Relaxed structures: La5PAs4

In La5PAs4, every La atom was replaced by Sc or Y. Each began in the structure of La5PAs4, and the atoms and the lattice relaxed within its symmetry.

La5PAs4 (Immm), relaxed in r2SCAN (VASP):
{"group": "Immm", "cell": {"a": 4.363, "b": 6.172, "c": 21.817}, "sites": [["As", "4j", 0, 0.5, 0.1991], ["As", "4j", 0, 0.5, 0.4003], ["La", "2a", 0, 0, 0], ["La", "4i", 0, 0, 0.2003], ["La", "4i", 0, 0, 0.4023], ["P", "2d", 0, 0.5, 0]]}

Y5PAs4 (Immm), relaxed in PBEsol (VASP):
{"group": "Immm", "cell": {"a": 4.042, "b": 5.721, "c": 20.241}, "sites": [["As", "4j", 0, 0.5, 0.1989], ["As", "4j", 0, 0.5, 0.4001], ["P", "2d", 0, 0.5, 0], ["Y", "2a", 0, 0, 0], ["Y", "4i", 0, 0, 0.2004], ["Y", "4i", 0, 0, 0.4028]]}

Y5PAs4 (Immm), held on the lattice of La5PAs4, relaxed in r2SCAN (VASP):
{"group": "Immm", "cell": {"a": 4.363, "b": 6.172, "c": 21.817}, "sites": [["As", "4j", 0, 0.5, 0.1992], ["As", "4j", 0, 0.5, 0.4007], ["P", "2d", 0, 0.5, 0], ["Y", "2a", 0, 0, 0], ["Y", "4i", 0, 0, 0.2004], ["Y", "4i", 0, 0, 0.4028]]}

Y5PAs4 (Immm), held on the lattice of La5PAs4, relaxed in PBEsol (VASP):
{"group": "Immm", "cell": {"a": 4.302, "b": 6.084, "c": 21.506}, "sites": [["As", "4j", 0, 0.5, 0.1991], ["As", "4j", 0, 0.5, 0.4006], ["P", "2d", 0, 0.5, 0], ["Y", "2a", 0, 0, 0], ["Y", "4i", 0, 0, 0.2004], ["Y", "4i", 0, 0, 0.4031]]}
